ScGa2BAs4 (Pm)

ScGa2BAs4 was built from InGa2BN4 (Pm; itself made from GaN by substitution) by replacing In by Sc, then replacing N by As.

How was it computed?
VASP relaxed the cell in PBE, with PBE PAW potentials (B, Sc_sv, Ga_d, As), a 520 eV cutoff, Gaussian smearing of 0.02 eV. That geometry also served for the hybrid HSE06 (VASP) and GLLB-SC (GPAW).

Computing times, on virtual CPUs of a shared server
Method | k-points | One run
PBE (VASP) | 4×7×4 | not given
GLLB-SC (GPAW) | 4×7×4 | 3 min on 4 CPUs
HSE06 (VASP) | 2×4×2 | not given
One run is the wall time to compute the 8-atom cell from scratch, at fixed geometry with those k-points, plus any analysis of its bands, orbitals and charges, which differs between methods.

Where are the atoms?
{"space_group": "Pm (No. 6)", "abc_angstrom": [6.635, 3.874, 6.943], "angles": [90, 90.03, 90], "sites": [["B", "1b", 0.4982, 0.5, 0.1772], ["As", "1b", 0.18, 0.5, 0.1663], ["As", "1a", 0.6128, 0, 0.3146], ["As", "1a", 0.1231, 0, 0.635], ["As", "1b", 0.599, 0.5, 0.8836], ["Ga", "1a", 0, 0, 0.3058], ["Ga", "1a", 0.4926, 0, 0.6768], ["Sc", "1b", 0.9943, 0.5, 0.8408]]}

Sc has 4 As at 2.55 to 2.64 Å; Ga has 4 As at 2.43 to 2.64 Å; B has 4 As at 2.11 to 2.29 Å.

What does the calculation predict?
Property | Method and value
Band gap (eV) | PBE gives 0.17, HSE06 gives 0.94, GLLB-SC gives 0.55
Formation energy (eV/atom) | PBE gives −0.181
Volume per atom (Å³) | PBE gives 22.30
Harmonic-mean electron mass (m_e) | GLLB-SC gives 0.082

The machine-learned potential SevenNet-0 has no result, as it relaxes the crystal to another structure.